Relaxed structures: BaMg4La

In BaMg4La, every Mg atom was replaced by Zn, Ag or Cd. Each began in the structure of BaMg4La, and the atoms and the lattice relaxed within its symmetry.

BaMg4La (F-43m), relaxed in r2SCAN (our DFT code):
{"group": "F-43m", "cell": {"a": 9.055}, "sites": [["Ba", "4a", 0, 0, 0], ["La", "4c", 0.25, 0.25, 0.25], ["Mg", "16e", 0.1235, 0.1235, 0.6235]]}

BaMg4La (F-43m), relaxed in AM05 (VASP):
{"group": "F-43m", "cell": {"a": 8.956}, "sites": [["Ba", "4a", 0, 0, 0], ["La", "4c", 0.25, 0.25, 0.25], ["Mg", "16e", 0.1237, 0.1237, 0.6237]]}

BaMg4La (F-43m), relaxed in BEEF-vdW (VASP):
{"group": "F-43m", "cell": {"a": 9.048}, "sites": [["Ba", "4a", 0, 0, 0], ["La", "4c", 0.25, 0.25, 0.25], ["Mg", "16e", 0.1238, 0.1238, 0.6238]]}

BaMg4La (F-43m), relaxed in LAK (VASP):
{"group": "F-43m", "cell": {"a": 9.122}, "sites": [["Ba", "4a", 0, 0, 0], ["La", "4c", 0.25, 0.25, 0.25], ["Mg", "16e", 0.1234, 0.1234, 0.6234]]}

BaMg4La (F-43m), relaxed in HSE12 (our DFT code):
{"group": "F-43m", "cell": {"a": 9.075}, "sites": [["Ba", "4a", 0, 0, 0], ["La", "4c", 0.25, 0.25, 0.25], ["Mg", "16e", 0.1232, 0.1232, 0.6232]]}

BaMg4La (F-43m), relaxed in HSE06 (our DFT code):
{"group": "F-43m", "cell": {"a": 9.072}, "sites": [["Ba", "4a", 0, 0, 0], ["La", "4c", 0.25, 0.25, 0.25], ["Mg", "16e", 0.1232, 0.1232, 0.6232]]}

BaZn4La (F-43m), relaxed in PBEsol (our DFT code):
{"group": "F-43m", "cell": {"a": 8.037}, "sites": [["Ba", "4a", 0, 0, 0], ["La", "4c", 0.25, 0.25, 0.25], ["Zn", "16e", 0.123, 0.123, 0.623]]}

BaZn4La (F-43m), relaxed in AM05 (VASP):
{"group": "F-43m", "cell": {"a": 8.056}, "sites": [["Ba", "4a", 0, 0, 0], ["La", "4c", 0.25, 0.25, 0.25], ["Zn", "16e", 0.123, 0.123, 0.623]]}

BaZn4La (F-43m), relaxed in BEEF-vdW (VASP):
{"group": "F-43m", "cell": {"a": 8.318}, "sites": [["Ba", "4a", 0, 0, 0], ["La", "4c", 0.25, 0.25, 0.25], ["Zn", "16e", 0.1232, 0.1232, 0.6232]]}

BaZn4La (F-43m), relaxed in LAK (VASP):
{"group": "F-43m", "cell": {"a": 8.389}, "sites": [["Ba", "4a", 0, 0, 0], ["La", "4c", 0.25, 0.25, 0.25], ["Zn", "16e", 0.1208, 0.1208, 0.6208]]}

BaZn4La (F-43m), relaxed in HSE12 (our DFT code):
{"group": "F-43m", "cell": {"a": 8.275}, "sites": [["Ba", "4a", 0, 0, 0], ["La", "4c", 0.25, 0.25, 0.25], ["Zn", "16e", 0.1222, 0.1222, 0.6222]]}

BaZn4La (F-43m), relaxed in HSE06 (our DFT code):
{"group": "F-43m", "cell": {"a": 8.27}, "sites": [["Ba", "4a", 0, 0, 0], ["La", "4c", 0.25, 0.25, 0.25], ["Zn", "16e", 0.1223, 0.1223, 0.6223]]}

BaAg4La (F-43m), relaxed in r2SCAN (our DFT code):
{"group": "F-43m", "cell": {"a": 8.379}, "sites": [["Ag", "16e", 0.1245, 0.1245, 0.6245], ["Ba", "4a", 0, 0, 0], ["La", "4c", 0.25, 0.25, 0.25]]}

BaAg4La (F-43m), relaxed in AM05 (VASP):
{"group": "F-43m", "cell": {"a": 8.247}, "sites": [["Ag", "16e", 0.1246, 0.1246, 0.6246], ["Ba", "4a", 0, 0, 0], ["La", "4c", 0.25, 0.25, 0.25]]}

BaAg4La (F-43m), relaxed in BEEF-vdW (VASP):
{"group": "F-43m", "cell": {"a": 8.55}, "sites": [["Ag", "16e", 0.1245, 0.1245, 0.6245], ["Ba", "4a", 0, 0, 0], ["La", "4c", 0.25, 0.25, 0.25]]}

BaAg4La (F-43m), relaxed in LAK (VASP):
{"group": "F-43m", "cell": {"a": 8.696}, "sites": [["Ag", "16e", 0.1244, 0.1244, 0.6244], ["Ba", "4a", 0, 0, 0], ["La", "4c", 0.25, 0.25, 0.25]]}

BaAg4La (F-43m), relaxed in HSE12 (our DFT code):
{"group": "F-43m", "cell": {"a": 8.477}, "sites": [["Ag", "16e", 0.1245, 0.1245, 0.6246], ["Ba", "4a", 0, 0, 0], ["La", "4c", 0.25, 0.25, 0.25]]}

BaAg4La (F-43m), relaxed in HSE06 (our DFT code):
{"group": "F-43m", "cell": {"a": 8.466}, "sites": [["Ag", "16e", 0.1245, 0.1245, 0.6245], ["Ba", "4a", 0, 0, 0], ["La", "4c", 0.25, 0.25, 0.25]]}

BaCd4La (F-43m), relaxed in r2SCAN (our DFT code):
{"group": "F-43m", "cell": {"a": 8.752}, "sites": [["Ba", "4a", 0, 0, 0], ["Cd", "16e", 0.124, 0.124, 0.624], ["La", "4c", 0.25, 0.25, 0.25]]}

BaCd4La (F-43m), relaxed in AM05 (VASP):
{"group": "F-43m", "cell": {"a": 8.642}, "sites": [["Ba", "4a", 0, 0, 0], ["Cd", "16e", 0.1241, 0.1241, 0.6241], ["La", "4c", 0.25, 0.25, 0.25]]}

BaCd4La (F-43m), relaxed in BEEF-vdW (VASP):
{"group": "F-43m", "cell": {"a": 8.911}, "sites": [["Ba", "4a", 0, 0, 0], ["Cd", "16e", 0.1242, 0.1242, 0.6242], ["La", "4c", 0.25, 0.25, 0.25]]}

BaCd4La (F-43m), relaxed in LAK (VASP):
{"group": "F-43m", "cell": {"a": 9.032}, "sites": [["Ba", "4a", 0, 0, 0], ["Cd", "16e", 0.1238, 0.1238, 0.6238], ["La", "4c", 0.25, 0.25, 0.25]]}

BaCd4La (F-43m), relaxed in HSE12 (our DFT code):
{"group": "F-43m", "cell": {"a": 8.799}, "sites": [["Ba", "4a", 0, 0, 0], ["Cd", "16e", 0.1238, 0.1238, 0.6238], ["La", "4c", 0.25, 0.25, 0.25]]}

BaCd4La (F-43m), relaxed in HSE06 (our DFT code):
{"group": "F-43m", "cell": {"a": 8.805}, "sites": [["Ba", "4a", 0, 0, 0], ["Cd", "16e", 0.1239, 0.1239, 0.6239], ["La", "4c", 0.25, 0.25, 0.25]]}

BaCd4La (F-43m), held on the lattice of BaMg4La, relaxed in r2SCAN (our DFT code):
{"group": "F-43m", "cell": {"a": 9.055}, "sites": [["Ba", "4a", 0, 0, 0], ["Cd", "16e", 0.1236, 0.1236, 0.6236], ["La", "4c", 0.25, 0.25, 0.25]]}

BaCd4La (F-43m), held on the lattice of BaMg4La, relaxed in PBEsol (our DFT code):
{"group": "F-43m", "cell": {"a": 8.928}, "sites": [["Ba", "4a", 0, 0, 0], ["Cd", "16e", 0.1238, 0.1238, 0.6238], ["La", "4c", 0.25, 0.25, 0.25]]}

BaCd4La (F-43m), held on the lattice of BaMg4La, relaxed in AM05 (VASP):
{"group": "F-43m", "cell": {"a": 8.956}, "sites": [["Ba", "4a", 0, 0, 0], ["Cd", "16e", 0.1237, 0.1237, 0.6237], ["La", "4c", 0.25, 0.25, 0.25]]}

BaCd4La (F-43m), held on the lattice of BaMg4La, relaxed in BEEF-vdW (VASP):
{"group": "F-43m", "cell": {"a": 9.048}, "sites": [["Ba", "4a", 0, 0, 0], ["Cd", "16e", 0.124, 0.124, 0.624], ["La", "4c", 0.25, 0.25, 0.25]]}

BaCd4La (F-43m), held on the lattice of BaMg4La, relaxed in LAK (VASP):
{"group": "F-43m", "cell": {"a": 9.122}, "sites": [["Ba", "4a", 0, 0, 0], ["Cd", "16e", 0.1237, 0.1237, 0.6237], ["La", "4c", 0.25, 0.25, 0.25]]}

BaCd4La (F-43m), held on the lattice of BaMg4La, relaxed in HSE12 (our DFT code):
{"group": "F-43m", "cell": {"a": 9.075}, "sites": [["Ba", "4a", 0, 0, 0], ["Cd", "16e", 0.1235, 0.1235, 0.6235], ["La", "4c", 0.25, 0.25, 0.25]]}

BaCd4La (F-43m), held on the lattice of BaMg4La, relaxed in HSE06 (our DFT code):
{"group": "F-43m", "cell": {"a": 9.072}, "sites": [["Ba", "4a", 0, 0, 0], ["Cd", "16e", 0.1235, 0.1235, 0.6235], ["La", "4c", 0.25, 0.25, 0.25]]}
